Relaxed structures from a DFT study of interstitial Cu in MgAl2O4 (Fd-3m)

They can include metastable forms and reference structures, such as a clean host or a free molecule. Learned potentials proposed many of the starting structures, and made any amorphous part.

A periodic cell (Al24CuMg12O48, charge -1), relaxed in HSE06:
85
Lattice="-8.0847 -4.0424 4.0424 -4.0424 4.0424 8.0847 -4.0424 8.0847 -4.0424" pbc="T T T"
Al -4.015 6.066 -2.082
O -5.923 6.162 -1.986
O -4.118 6.167 -0.178
O -5.883 7.942 -0.213
Al -2.041 1.945 -0.119
O -9.956 3.967 -0.11
Al -6.039 6.075 -0.075
Al -8.052 4.069 -0.03
O -6.142 4.178 0.045
O -3.93 1.898 0.05
O -7.949 5.964 0.103
Mg -11.113 5.122 0.942
Mg -7.088 1.036 1.009
Mg -6.786 9.125 0.957
O -2.021 1.818 1.692
O -6.112 5.961 1.839
Al -1.978 -0.029 1.905
O -3.914 0.134 1.893
O -10.188 1.922 1.88
O -7.912 4.147 1.897
Al -5.97 4.112 1.919
Al -3.905 2.035 1.983
O -4.116 3.979 2.045
Al -8.039 6.061 2.015
O -8.19 -0.094 2.144
O -5.899 2.188 2.051
O -12.181 3.916 2.058
O -9.984 6.063 2.237
O -7.944 7.91 2.17
Mg -9.099 3.047 2.997
Mg -5.045 7.07 3.012
Mg -5.064 -0.914 3.113
O -3.309 2.361 3.672
O -8.298 -2.008 3.843
Al -6.232 2.227 3.835
O -5.893 4.009 3.842
O -10.037 -0.127 3.862
O -8.135 6.124 3.934
Al -12.099 4.032 3.981
Al -3.907 4.048 4.018
O -9.977 7.818 4.013
Al -8.041 8.059 4.015
Al -8.184 -0.105 4.072
O -12.028 5.94 4.135
Al -10.046 5.976 4.094
O -6.112 8.214 4.148
O -7.941 9.98 4.11
O -7.992 1.885 4.178
O -10.208 4.109 4.167
O -6.439 -0.402 4.405
Mg -11.104 9.137 4.927
Mg -11.078 1.036 4.997
Mg -7.056 5.008 5.05
Cu -4.987 0.986 5.124
O -12.038 4.164 5.922
O -3.908 4.153 5.923
O -7.949 8.194 5.908
O -8.303 0.017 6.014
O -10.203 5.915 5.962
Al -12.093 6.1 6.05
Al -10.132 4.025 6.077
O -5.966 6.181 6.092
Al -8.196 1.967 6.167
O -10.053 2.16 6.192
O -8.214 3.898 6.154
O -13.96 6.24 6.191
O -12.176 8.017 6.162
Al -6.52 -0.24 6.276
O -6.471 1.617 6.532
Mg -5.067 2.924 6.95
Mg -9.075 7.084 7.027
Mg -9.412 -1.14 7.178
O -10.036 3.991 7.964
O -12.203 6.209 7.968
O -8.32 2.211 8.075
Al -8.102 4.046 8.075
O -6.206 4.072 8.077
Al -14.12 6.087 8.064
O -12.011 1.939 8.197
Al -10.135 2.109 8.163
O -10.104 0.295 8.275
Al -10.06 0.081 10.121
Al -12.133 2.013 10.09
O -10.245 1.995 10.071
Al -14.13 4.049 10.067

A periodic cell (Al24CuMg12O48, net moment 1 μB), relaxed in HSE06:
85
Lattice="-8.0847 -4.0424 4.0424 -4.0424 4.0424 8.0847 -4.0424 8.0847 -4.0424" pbc="T T T"
Al -6.055 8.052 -2.059
Al -4.048 6.055 -2.018
O -5.967 6.166 -1.907
O -10.018 3.909 -0.1
O -4.157 6.155 -0.12
O -5.868 7.98 -0.143
Al -1.998 2.019 -0.029
Al -8.101 4.014 0.02
Al -6.096 6.053 0.001
O -3.891 1.931 0.087
O -6.186 4.133 0.113
O -8.022 5.867 0.101
Mg -6.278 9.889 0.322
Cu -7.866 8.311 0.595
Mg -7.067 0.999 1.008
Mg -11.125 5.045 0.991
O -3.925 0.104 1.792
O -10.226 1.893 1.92
O -7.987 4.134 1.928
O -6.21 5.948 1.904
O -2.112 1.915 1.988
Al -4.058 2.03 1.98
Al -6.073 4.047 2.006
O -8.204 -0.119 2.099
O -5.944 2.135 2.109
O -12.221 3.911 2.109
O -4.165 3.96 2.089
Al -8.123 6.025 2.065
O -10.062 6.162 2.159
O -8.274 7.893 2.34
Mg -5.049 -1.015 2.968
Mg -9.127 3.042 3.024
Mg -5.098 7.094 3.004
O -8.194 -1.904 3.923
O -9.979 -0.114 3.931
O -4.131 2.241 3.885
O -5.96 3.956 3.908
Al -8.084 0.028 3.988
Al -6.056 2.028 4.017
Al -12.105 4 4.032
Al -4.071 4.095 4.005
O -8.252 6.122 3.997
O -10.085 7.95 3.982
O -6.24 0.112 4.087
O -7.978 1.953 4.12
O -10.252 4.165 4.15
Al -10.136 6.071 4.059
Al -8.119 8.058 4.117
O -12.155 5.959 4.16
O -6.191 8.176 4.178
O -7.998 9.973 4.181
Mg -11.118 1.01 5.026
Mg -7.068 5.045 5.052
Mg -11.156 9.109 5.077
O -7.932 0.191 5.877
O -6.159 1.928 5.921
O -3.92 4.179 5.931
Al -8.068 2.06 6.018
O -12.018 4.149 5.955
O -10.253 5.952 5.957
O -7.985 8.182 5.981
Al -6.069 0.009 6.078
Al -10.125 4.041 6.061
Al -12.125 6.061 6.115
Al -14.142 8.102 6.102
Al -6.066 8.079 6.057
O -9.99 2.125 6.15
O -8.205 3.944 6.158
O -14.027 6.191 6.205
O -5.944 6.172 6.157
O -12.245 7.964 6.194
Mg -8.951 -0.885 6.921
Mg -5.002 3.007 7.041
Mg -9.112 7.066 7.08
O -8.195 2.12 7.933
O -9.994 3.936 7.949
Al -8.069 4.044 8.039
O -12.25 6.158 7.997
Al -10.091 2.03 8.052
Al -14.183 6.035 8.084
O -10.19 0.007 8.174
O -11.995 1.917 8.155
O -6.134 4.165 8.165
O -10.208 1.895 9.943
Al -12.126 2.026 10.088

A periodic cell (Al24CuMg12O48, net moment 1 μB), relaxed in HSE06:
85
Lattice="-8.0847 -4.0424 4.0424 -4.0424 4.0424 8.0847 -4.0424 8.0847 -4.0424" pbc="T T T"
Al -4.023 6.042 -2.083
O -5.915 6.13 -1.971
O -4.098 6.143 -0.172
O -5.848 7.879 -0.229
Al -2.059 1.954 -0.064
O -9.939 3.973 -0.078
Al -8.036 4.059 0.009
Al -6.003 6.013 -0.043
O -3.956 1.874 0.109
O -6.123 4.122 0.101
O -7.916 5.958 0.109
Mg -11.125 5.086 0.964
Mg -7.087 1.006 1.051
Mg -6.472 9.03 1.062
O -2.07 1.832 1.786
Al -1.992 -0.053 1.937
O -3.92 0.077 1.904
O -10.216 1.905 1.887
O -7.921 4.157 1.926
O -6.064 5.888 1.888
Al -5.995 4.022 2.009
Al -7.993 6.071 2.006
O -8.251 -0.125 2.119
Al -3.959 1.975 2.05
O -12.187 3.903 2.06
O -4.117 3.889 2.141
O -9.976 6.207 2.098
O -5.922 2.1 2.183
O -7.743 7.904 2.158
Mg -9.158 3.082 2.966
Mg -5.029 7.053 3.041
Mg -5.062 -0.982 3.083
O -8.266 -1.951 3.894
O -10.088 -0.157 3.883
O -3.525 2.18 3.863
O -5.919 3.87 3.95
O -8.189 6.159 3.911
O -9.984 7.982 3.862
Al -8.246 -0.052 4.017
Al -6.372 2.061 3.993
Al -12.074 4.018 3.961
Al -10.089 6.073 4.014
Al -8.016 8.085 3.985
O -6.421 0.013 4.135
O -8.166 1.906 4.14
Al -3.956 3.991 4.07
O -10.225 4.18 4.133
O -12.038 5.966 4.127
O -7.939 9.987 4.099
O -6.102 8.211 4.163
Mg -11.137 0.987 5.04
Cu -4.636 1.021 5.019
Mg -7.092 5.008 5.034
Mg -11.125 9.118 4.992
O -12.072 4.192 5.913
O -10.213 5.973 5.919
O -7.973 8.175 5.885
O -8.202 0.084 5.957
O -6.438 1.916 6.027
O -3.906 4.135 5.97
Al -6.081 8.063 6.024
Al -6.395 -0.062 6.098
Al -8.259 2.034 6.086
Al -10.157 4.066 6.065
Al -12.066 6.132 6.077
O -5.986 6.141 6.132
Al -14.109 8.152 6.097
O -10.107 2.166 6.184
O -8.28 3.947 6.154
O -13.925 6.281 6.246
O -12.178 8.027 6.191
Mg -5.078 2.973 7.008
Mg -9.061 7.06 7.045
Mg -9.278 -1.078 7.116
O -8.274 2.154 7.985
O -10.051 3.958 7.973
O -12.177 6.206 7.997
Al -10.146 2.062 8.129
Al -8.123 4.031 8.075
O -6.214 4.085 8.125
Al -14.1 6.088 8.102
O -10.147 0.213 8.248
O -12.031 1.883 8.213
O -10.241 1.958 10.043
Al -12.153 2 10.102

A periodic cell (Al24CuMg12O48, charge +3, net moment 2 μB), relaxed in DD-RSH-CAM:
85
Lattice="-8.0847 -4.0424 4.0424 -4.0424 4.0424 8.0847 -4.0424 8.0847 -4.0424" pbc="T T T"
Al -4.003 5.96 -2.079
O -5.875 6.204 -1.974
Al -6.051 8.07 -2.01
O -4.135 6.26 -0.254
O -9.837 3.818 -0.172
O -5.91 7.964 -0.138
Al -2.02 2.024 0.009
Al -7.974 3.999 -0.018
Al -6.029 6.078 -0.045
O -6.082 4.171 0.121
O -7.916 5.934 0.125
O -3.884 1.928 0.187
Mg -10.9 4.904 0.781
Mg -7.007 9.105 0.989
Mg -7.027 0.998 1.052
O -10.183 1.893 1.919
O -7.91 4.17 1.903
O -6.059 5.942 1.886
Al -10.058 -0.008 2.034
O -3.877 0.164 1.96
O -1.976 1.986 1.968
Al -6.008 4.054 2.034
Al -7.917 6.051 2.009
Al -10.024 8.109 2.048
Al -4.064 2.023 2.076
O -12.2 4.215 2.121
O -10.205 6.176 2.139
O -8.157 7.914 2.103
O -8.162 -0.126 2.211
O -5.912 2.17 2.166
O -3.961 3.942 2.172
Cu -12.186 6.177 2.257
Mg -9.031 3.031 3.036
Mg -4.995 -0.983 3.083
Mg -4.984 7.079 3.051
O -5.897 3.955 3.945
O -8.157 6.136 3.874
O -9.909 7.948 3.923
O -4.139 2.158 3.968
Al -8.026 8.053 4.027
O -9.96 -0.097 4.057
Al -8.034 0.046 4.054
Al -6.029 2.04 4.086
Al -12.082 4.047 4.062
O -11.938 5.928 4.101
Al -10.02 6.039 4.082
O -8.165 -1.883 4.152
O -6.152 0.13 4.207
O -7.938 1.911 4.229
O -10.164 4.121 4.176
Al -4.034 4.066 4.154
O -6.13 8.164 4.173
O -7.906 9.979 4.157
Mg -11.214 1.158 4.896
Mg -11.079 9.062 5.015
Mg -7.031 5.068 5.078
O -11.961 4.136 5.93
O -10.176 5.939 5.939
O -7.99 0.003 6.016
O -6.171 1.895 6.01
O -3.895 4.177 6.044
O -7.913 8.148 5.955
Al -8.034 2.095 6.117
Al -10.075 4.051 6.076
Al -12.075 6.06 6.078
Al -14.058 8.043 6.056
O -9.956 1.993 6.214
O -8.183 3.945 6.207
O -13.953 6.133 6.17
O -12.15 7.941 6.171
O -5.89 6.184 6.25
Mg -9.918 -0.133 6.473
Mg -5.032 3.028 7.126
Mg -9.059 7.042 7.086
O -8.169 2.164 8.004
O -9.962 3.922 7.984
O -12.15 6.13 7.972
Al -8.053 4.059 8.124
Al -14.058 6.002 8.067
Al -10.076 2.062 8.196
O -6.149 4.19 8.24
O -10.225 0.17 8.29
O -11.987 1.936 8.271
O -10.191 1.925 10.088
Al -12.08 2.023 10.132

A periodic cell (Al24CuMg12O48, charge +2, net moment 1 μB), relaxed in DD-RSH-CAM:
85
Lattice="-8.0847 -4.0424 4.0424 -4.0424 4.0424 8.0847 -4.0424 8.0847 -4.0424" pbc="T T T"
Al -4.008 6.039 -2.071
O -5.894 6.211 -1.964
Al -6.063 8.079 -2.017
O -9.861 3.854 -0.156
O -4.155 6.27 -0.23
O -5.917 7.99 -0.136
Al -2.032 2.014 -0.005
Al -7.981 4.014 -0.013
Al -6.046 6.094 -0.031
O -3.915 1.903 0.136
O -6.085 4.181 0.12
O -7.917 5.94 0.113
Mg -10.899 4.967 0.852
Mg -7.022 1 1.039
Mg -7.008 9.121 0.998
O -3.901 0.134 1.931
O -10.181 1.917 1.926
O -2.121 1.971 1.911
O -7.904 4.155 1.903
O -6.093 5.951 1.892
Al -10.062 0.012 2.038
Al -4.048 2.013 2.046
Al -6.015 4.065 2.031
Al -8.003 6.055 2.018
Al -9.998 8.088 2.045
O -12.205 4.162 2.131
O -9.958 6.156 2.13
O -8.125 7.958 2.133
O -8.165 -0.111 2.199
O -5.905 2.167 2.153
O -3.986 3.959 2.159
Cu -12.259 6.197 2.357
Mg -9.014 3.024 3.041
Mg -4.999 -0.999 3.066
Mg -5.007 7.073 3.059
O -5.902 3.945 3.943
O -8.125 6.161 3.925
O -9.904 7.947 3.93
O -4.137 2.155 3.956
Al -8.013 8.073 4.042
O -8.165 -1.897 4.057
O -9.967 -0.096 4.059
Al -8.023 0.018 4.053
Al -6.021 2.027 4.075
Al -12.076 4.054 4.077
Al -4.041 4.062 4.142
Al -9.99 6.031 4.094
O -6.137 0.115 4.199
O -7.925 1.893 4.215
O -10.147 4.104 4.185
O -11.88 5.918 4.184
O -6.12 8.192 4.185
O -7.902 10.001 4.163
Mg -11.224 1.164 4.893
Mg -11.074 9.062 5.021
Mg -7.03 5.053 5.089
O -7.972 0.021 6.006
O -6.152 1.885 5.999
O -11.953 4.115 5.953
O -3.898 4.165 6.024
O -10.145 5.922 5.969
O -7.912 8.197 5.968
Al -8.023 2.044 6.11
Al -10.066 4.037 6.079
Al -12.056 6.06 6.07
Al -14.064 8.048 6.058
O -9.959 1.972 6.209
O -8.179 3.904 6.197
O -13.95 6.148 6.176
O -5.91 6.196 6.235
O -12.152 7.95 6.179
Mg -9.931 -0.152 6.438
Mg -5.026 3.027 7.118
Mg -9.053 7.067 7.078
O -8.173 2.139 7.998
O -9.968 3.9 7.976
O -12.152 6.147 7.973
Al -8.061 4.04 8.108
Al -14.059 6.028 8.075
Al -10.084 2.045 8.183
O -6.158 4.175 8.221
O -10.226 0.151 8.27
O -11.995 1.928 8.27
O -10.191 1.911 10.068
Al -12.088 2.019 10.153

A periodic cell (Al24CuMg12O48, charge +1), relaxed in DD-RSH-CAM:
85
Lattice="-8.0847 -4.0424 4.0424 -4.0424 4.0424 8.0847 -4.0424 8.0847 -4.0424" pbc="T T T"
Al -6.052 8.055 -2.061
Al -4.05 6.05 -2.022
O -5.965 6.176 -1.899
O -10.009 3.934 -0.1
O -4.18 6.177 -0.11
O -5.949 7.995 -0.149
Al -2.002 2.021 -0.025
Al -8.104 4.045 0.016
Al -6.085 6.054 0.006
O -3.905 1.914 0.104
O -6.201 4.158 0.113
O -8.004 5.967 0.119
Mg -6.231 9.923 0.331
Cu -7.868 8.373 0.524
Mg -7.075 1.011 1.003
Mg -11.136 5.035 1.013
O -3.929 0.107 1.883
O -10.232 1.897 1.918
O -7.991 4.159 1.912
O -6.208 5.946 1.907
O -2.118 1.912 1.986
Al -4.06 2.04 1.968
Al -6.074 4.052 2.005
O -8.185 -0.13 2.113
O -5.944 2.143 2.114
O -12.246 3.91 2.133
O -4.166 3.94 2.103
Al -8.122 6.028 2.077
Al -10.114 8.081 2.057
O -10.068 6.155 2.172
O -8.293 7.87 2.273
Mg -5.097 -1.073 2.936
Mg -9.12 3.041 3.024
Mg -5.089 7.091 3.007
O -8.186 -1.903 3.92
O -9.972 -0.121 3.928
O -4.119 2.161 3.865
O -5.942 3.928 3.912
Al -8.057 0.016 3.985
Al -6.068 2.034 4.018
Al -12.123 4.009 4.04
Al -4.064 4.069 4.008
O -8.239 6.133 3.983
O -10.068 7.945 3.966
O -6.137 0.114 4.112
O -7.955 1.93 4.115
Al -10.122 6.063 4.06
Al -8.103 8.065 4.079
O -10.26 4.17 4.157
O -12.184 5.954 4.164
O -6.188 8.186 4.175
O -7.987 9.977 4.175
Mg -11.124 1.011 5.026
Mg -7.066 5.043 5.055
Mg -11.134 9.102 5.073
O -7.91 0.18 5.863
O -6.157 1.916 5.922
O -3.922 4.16 5.923
O -10.261 5.952 5.947
Al -8.062 2.059 6.024
O -12.02 4.16 5.95
O -7.983 8.187 5.966
Al -10.123 4.039 6.062
Al -12.12 6.075 6.128
Al -14.146 8.093 6.107
Al -6.067 8.083 6.057
O -9.981 2.119 6.157
O -8.203 3.933 6.17
O -14.013 6.208 6.207
O -5.938 6.173 6.167
O -12.246 7.991 6.205
Mg -8.954 -0.884 6.89
Mg -5.019 3.01 7.05
Mg -9.114 7.073 7.074
O -8.204 2.12 7.947
Al -10.102 2.024 8.043
O -9.988 3.928 7.958
O -12.25 6.18 7.995
Al -8.079 4.038 8.068
Al -14.173 6.046 8.086
O -10.204 -0.036 8.171
O -11.993 1.891 8.153
O -6.16 4.164 8.188
O -10.225 1.867 9.925
Al -12.136 2.009 10.078

A periodic cell (Al24CuMg12O48, net moment 1 μB), relaxed in DD-RSH-CAM:
85
Lattice="-8.0847 -4.0424 4.0424 -4.0424 4.0424 8.0847 -4.0424 8.0847 -4.0424" pbc="T T T"
Al -4.023 6.043 -2.081
O -5.912 6.139 -1.968
O -4.1 6.143 -0.173
O -5.84 7.886 -0.219
Al -2.056 1.956 -0.059
O -9.942 3.967 -0.087
Al -8.041 4.06 0.005
Al -6.001 6.021 -0.043
O -3.95 1.876 0.109
O -6.133 4.135 0.102
O -7.912 5.956 0.113
Mg -7.084 1.003 1.041
Mg -11.126 5.079 0.963
Mg -6.485 9.037 1.054
O -2.072 1.831 1.783
Al -1.993 -0.048 1.945
O -3.918 0.085 1.907
O -10.218 1.906 1.878
O -7.923 4.165 1.917
O -6.073 5.886 1.883
Al -5.995 4.027 2.008
Al -7.994 6.077 2.006
O -8.25 -0.128 2.122
Al -3.955 1.981 2.051
O -12.192 3.9 2.067
O -4.124 3.893 2.135
O -9.99 6.219 2.107
O -5.932 2.108 2.184
O -7.755 7.901 2.164
Mg -9.156 3.078 2.967
Mg -5.03 7.049 3.041
Mg -5.071 -0.991 3.074
O -3.51 2.197 3.843
O -8.268 -1.953 3.888
O -10.074 -0.156 3.879
O -5.93 3.87 3.943
O -8.198 6.164 3.907
O -9.993 7.974 3.851
Al -8.24 -0.057 4.015
Al -6.364 2.063 3.995
Al -12.073 4.014 3.965
Al -10.091 6.069 4.019
Al -8.013 8.084 3.984
O -8.145 1.907 4.137
Al -3.953 3.988 4.062
O -10.231 4.18 4.131
O -12.039 5.96 4.132
O -7.937 9.982 4.103
O -6.423 0.011 4.157
O -6.104 8.211 4.17
Mg -11.129 0.99 5.038
Cu -4.626 1.022 5.018
Mg -7.095 5.017 5.038
Mg -11.125 9.12 5
O -12.062 4.19 5.915
O -10.219 5.969 5.92
O -7.966 8.179 5.883
O -8.2 0.081 5.958
O -6.439 1.897 6.029
O -3.905 4.135 5.96
Al -6.076 8.063 6.025
Al -6.413 -0.062 6.098
Al -8.251 2.033 6.09
Al -10.152 4.064 6.063
Al -12.066 6.128 6.08
O -5.981 6.142 6.139
Al -14.11 8.141 6.093
O -10.089 2.17 6.185
O -8.281 3.942 6.162
O -13.92 6.268 6.242
O -12.182 8.02 6.191
Mg -5.083 2.979 7.015
Mg -9.064 7.065 7.048
Mg -9.283 -1.078 7.117
O -8.277 2.163 7.985
O -10.041 3.948 7.97
O -12.182 6.209 7.996
Al -10.143 2.055 8.127
Al -8.119 4.037 8.082
O -6.214 4.09 8.135
Al -14.101 6.086 8.097
O -12.024 1.881 8.215
O -10.151 0.215 8.252
O -10.245 1.945 10.039
Al -12.153 1.997 10.099

A periodic cell (Al24CuMg12O48, charge -1), relaxed in DD-RSH-CAM:
85
Lattice="-8.0847 -4.0424 4.0424 -4.0424 4.0424 8.0847 -4.0424 8.0847 -4.0424" pbc="T T T"
Al -4.015 6.064 -2.082
O -5.92 6.17 -1.982
O -4.119 6.17 -0.182
O -5.878 7.941 -0.209
Al -2.036 1.944 -0.112
O -9.956 3.96 -0.118
Al -6.038 6.079 -0.074
Al -8.053 4.069 -0.031
O -6.146 4.188 0.044
O -3.922 1.895 0.054
O -7.946 5.962 0.106
Mg -11.113 5.115 0.945
Mg -6.784 9.133 0.949
Mg -7.086 1.033 1.002
O -2.027 1.815 1.692
O -6.114 5.96 1.833
Al -1.981 -0.026 1.913
O -3.915 0.137 1.895
O -10.192 1.918 1.877
Al -5.97 4.121 1.911
O -7.913 4.159 1.89
Al -3.901 2.037 1.982
O -5.905 2.206 2.045
O -4.118 3.98 2.042
Al -8.038 6.068 2.016
O -8.191 -0.103 2.144
O -12.188 3.91 2.064
O -9.99 6.075 2.242
O -7.941 7.908 2.175
Mg -9.105 3.052 2.994
Mg -5.043 7.068 3.013
Mg -5.078 -0.934 3.11
O -3.302 2.37 3.662
O -8.298 -2.007 3.84
Al -6.233 2.248 3.819
O -5.898 4.02 3.823
O -10.025 -0.129 3.861
O -8.144 6.128 3.932
Al -12.099 4.03 3.985
Al -3.904 4.048 4.017
O -9.982 7.814 4.004
Al -8.039 8.057 4.014
Al -8.177 -0.109 4.07
O -12.033 5.931 4.146
Al -10.051 5.979 4.093
O -7.938 9.974 4.115
O -7.979 1.89 4.172
O -10.213 4.117 4.169
O -6.113 8.212 4.156
O -6.442 -0.401 4.416
Mg -11.105 9.135 4.934
Mg -11.075 1.036 4.996
Mg -7.057 5.018 5.048
Cu -4.981 0.99 5.124
O -3.909 4.149 5.92
O -12.029 4.163 5.923
O -7.945 8.195 5.905
O -8.294 0.018 6.012
O -10.207 5.911 5.957
Al -10.126 4.024 6.077
Al -12.095 6.095 6.053
O -5.962 6.18 6.101
Al -8.188 1.969 6.169
O -10.039 2.162 6.191
O -8.212 3.897 6.162
O -13.957 6.233 6.194
O -12.186 8.011 6.168
Al -6.523 -0.235 6.272
O -6.474 1.606 6.529
Mg -5.08 2.925 6.972
Mg -9.075 7.082 7.03
Mg -9.412 -1.135 7.171
O -10.031 3.982 7.961
O -12.207 6.211 7.966
O -8.322 2.213 8.072
Al -8.102 4.045 8.079
O -6.212 4.076 8.093
Al -14.12 6.082 8.065
O -12.004 1.935 8.199
Al -10.131 2.101 8.161
O -10.111 0.293 8.277
Al -10.065 0.071 10.117
Al -12.133 2.007 10.089
O -10.251 1.98 10.064
Al -14.127 4.047 10.07

A periodic cell (Al24CuMg12O48, net moment 1 μB), relaxed in DD-RSH-CAM:
85
Lattice="-8.0847 -4.0424 4.0424 -4.0424 4.0424 8.0847 -4.0424 8.0847 -4.0424" pbc="T T T"
Al -4.044 6.056 -2.022
O -5.96 6.173 -1.903
O -10.016 3.914 -0.105
O -4.159 6.158 -0.124
O -5.862 7.983 -0.149
Al -2.001 2.019 -0.032
Al -8.101 4.022 0.018
Al -6.091 6.054 0.002
O -3.891 1.934 0.089
O -6.188 4.142 0.118
O -8.015 5.875 0.113
Mg -6.283 9.883 0.331
Cu -7.86 8.311 0.582
Mg -7.067 1.003 1.008
Mg -11.13 5.044 0.992
O -3.924 0.106 1.788
O -10.227 1.893 1.912
O -7.986 4.14 1.925
O -6.214 5.944 1.904
Al -2.013 -0.029 1.981
O -2.116 1.915 1.989
Al -4.056 2.031 1.978
Al -6.073 4.047 2.006
Al -10.121 8.086 2.047
O -8.202 -0.124 2.103
O -5.941 2.14 2.117
O -12.226 3.906 2.11
O -4.17 3.957 2.092
Al -8.128 6.021 2.072
O -10.068 6.156 2.171
O -8.299 7.874 2.333
Mg -5.056 -1.02 2.961
Mg -9.125 3.039 3.026
Mg -5.095 7.095 3
O -8.2 -1.901 3.915
O -9.974 -0.117 3.922
O -4.129 2.244 3.879
O -5.956 3.948 3.906
Al -8.079 0.026 3.99
Al -6.058 2.026 4.023
Al -12.107 4 4.03
Al -4.07 4.091 4.006
O -8.253 6.121 3.995
O -10.085 7.943 3.982
O -6.234 0.114 4.103
O -7.974 1.948 4.126
Al -10.132 6.069 4.065
Al -8.115 8.06 4.103
O -10.257 4.169 4.157
O -12.158 5.955 4.168
O -6.189 8.184 4.175
O -7.988 9.973 4.179
Mg -11.118 1.008 5.026
Mg -7.068 5.044 5.055
Mg -11.151 9.111 5.076
O -7.933 0.187 5.882
O -6.167 1.92 5.925
O -3.917 4.18 5.93
Al -8.073 2.057 6.02
O -12.013 4.156 5.953
O -10.258 5.947 5.954
Al -6.063 8.082 6.05
O -7.98 8.185 5.968
Al -10.127 4.04 6.064
Al -12.123 6.069 6.117
Al -14.14 8.103 6.1
O -9.99 2.128 6.156
O -8.207 3.939 6.165
O -14.013 6.204 6.2
O -5.939 6.179 6.159
O -12.245 7.973 6.198
Mg -8.955 -0.888 6.924
Mg -5.004 3.007 7.041
Mg -9.111 7.073 7.075
O -8.203 2.123 7.932
O -9.992 3.929 7.947
Al -8.07 4.046 8.043
O -12.248 6.166 7.993
Al -10.096 2.028 8.051
Al -14.177 6.041 8.079
O -10.194 -0.001 8.178
O -11.994 1.908 8.155
O -6.137 4.171 8.167
O -10.212 1.89 9.938
Al -12.126 2.021 10.083

A periodic cell (Al24CuMg12O48, charge +1), relaxed in HSE06:
85
Lattice="-8.0847 -4.0424 4.0424 -4.0424 4.0424 8.0847 -4.0424 8.0847 -4.0424" pbc="T T T"
Al -4.067 6.079 -2.086
O -5.985 6.177 -1.967
O -4.233 6.237 -0.214
O -9.957 3.894 -0.134
O -5.971 7.991 -0.147
Al -2.045 2.004 -0.038
Al -8.06 4.025 -0.006
Al -6.104 6.081 -0.047
O -3.949 1.898 0.093
O -6.143 4.164 0.104
O -7.973 5.942 0.106
Mg -11.054 5.013 0.918
Mg -7.058 0.998 1.015
Mg -7.059 9.121 0.987
O -3.944 0.115 1.897
O -10.227 1.908 1.913
O -2.164 1.938 1.861
O -7.959 4.149 1.901
O -6.152 5.954 1.888
Al -2.039 -0.016 1.998
Al -4.073 2 2.003
Al -6.063 4.062 2.006
Al -8.067 6.054 2.014
Al -10.079 8.07 2.017
O -8.211 -0.098 2.142
O -5.937 2.163 2.111
O -12.243 3.959 2.074
O -4.021 3.955 2.124
O -9.986 6.148 2.122
O -8.177 7.961 2.116
Mg -5.036 -1.014 3.038
Mg -9.074 3.023 3.007
Mg -5.067 7.063 3.05
O -8.202 -1.904 3.927
O -4.163 2.148 3.917
O -5.939 3.947 3.912
O -8.177 6.157 3.928
O -9.974 7.948 3.921
O -10.011 -0.091 4.027
Al -8.057 0.014 4.01
Al -6.054 2.022 4.038
Al -8.076 8.074 4.03
O -6.163 0.108 4.145
O -7.954 1.918 4.143
Al -12.134 4.039 4.053
Al -4.067 4.054 4.104
Al -10.061 6.028 4.079
O -7.964 9.984 4.131
O -10.198 4.083 4.167
O -6.175 8.188 4.162
O -11.92 5.877 4.279
Mg -11.262 1.161 4.874
Mg -11.14 9.045 5.014
Mg -7.075 5.04 5.06
O -7.984 0.118 5.92
O -6.166 1.9 5.953
O -11.994 4.078 5.97
O -3.942 4.151 5.984
O -10.174 5.906 5.989
O -7.972 8.204 5.958
Al -8.05 2.033 6.058
Al -10.108 4.019 6.065
Al -12.107 6.037 6.096
Al -14.126 8.052 6.057
Al -6.072 8.097 6.057
O -10.005 1.975 6.175
O -8.21 3.897 6.162
O -14.018 6.148 6.182
O -5.971 6.194 6.183
O -12.216 7.95 6.188
Mg -9.936 -0.155 6.386
Cu -8.391 -1.788 6.6
Mg -5.056 3.018 7.084
Mg -9.094 7.073 7.063
O -8.205 2.124 7.968
O -10.004 3.896 7.965
O -12.215 6.151 7.987
Al -10.116 2.035 8.15
Al -8.093 4.028 8.075
Al -14.133 6.042 8.073
O -10.248 0.133 8.237
O -12.033 1.922 8.228
O -6.19 4.156 8.176
O -10.215 1.909 10.026
Al -12.129 2.02 10.119
